Relaxed structures: Cu2InGaSe4

In Cu2InGaSe4, one Ga atom in 4 was replaced by Ge, Hg or Pb. All runs used one cell of 32 atoms, in which the atoms and the lattice relaxed.

Ge substituting for Ga in Cu2InGaSe4 (I-4), 1 in 4, relaxed in PBEsol (Quantum ESPRESSO):
{"group": "I-4", "cell": {"a": 8.034, "c": 22.741}, "sites": [["Cu", "4e", 0, 0, 0.2519], ["Cu", "4f", 0, 0.5, 0.0012], ["Cu", "8g", 0.2489, 0.2504, 0.8746], ["Ga", "2a", 0, 0, 0], ["Ga", "2c", 0, 0.5, 0.25], ["Ga", "2d", 0, 0.5, 0.75], ["Ge", "2b", 0, 0, 0.5], ["In", "8g", 0.2458, 0.7516, 0.874], ["Se", "8g", 0.0162, 0.248, 0.3104], ["Se", "8g", 0.0163, 0.7354, 0.5616], ["Se", "8g", 0.0171, 0.7478, 0.06], ["Se", "8g", 0.019, 0.2445, 0.808]]}

Pb substituting for Ga in Cu2InGaSe4 (I-4), 1 in 4, relaxed in PBEsol (Quantum ESPRESSO) (doubtful):
{"group": "I-4", "cell": {"a": 8.065, "c": 22.98}, "sites": [["Cu", "4e", 0, 0, 0.256], ["Cu", "4f", 0, 0.5, 0.0024], ["Cu", "8g", 0.2442, 0.2442, 0.8724], ["Ga", "2a", 0, 0, 0], ["Ga", "2c", 0, 0.5, 0.25], ["Ga", "2d", 0, 0.5, 0.75], ["In", "8g", 0.2415, 0.7547, 0.8724], ["Pb", "2b", 0, 0, 0.5], ["Se", "8g", 0.0158, 0.2513, 0.3115], ["Se", "8g", 0.0167, 0.7483, 0.0601], ["Se", "8g", 0.0176, 0.7159, 0.568], ["Se", "8g", 0.0183, 0.2398, 0.8049]]}
